Relaxed structures: Pt2Si

In Pt2Si, every Pt atom was replaced by Co, Ni or Ir. Each began in the structure of Pt2Si, and the atoms and the lattice relaxed within its symmetry.

Ir2Si (P63/mmc), unstable to distortion according to a learned potential, relaxed in PBE (VASP):
{"group": "P6_3/mmc", "cell": {"a": 4.185, "c": 5.503}, "sites": [["Ir", "2a", 0, 0, 0], ["Ir", "2c", "1/3", "2/3", 0.25], ["Si", "2d", "1/3", "2/3", 0.75]]}

Ir2Si (P63/mmc), held on the lattice of Pt2Si, relaxed in PBE (VASP):
{"group": "P6_3/mmc", "cell": {"a": 4.082, "c": 6.311}, "sites": [["Ir", "2a", 0, 0, 0], ["Ir", "2c", "1/3", "2/3", 0.25], ["Si", "2d", "1/3", "2/3", 0.75]]}
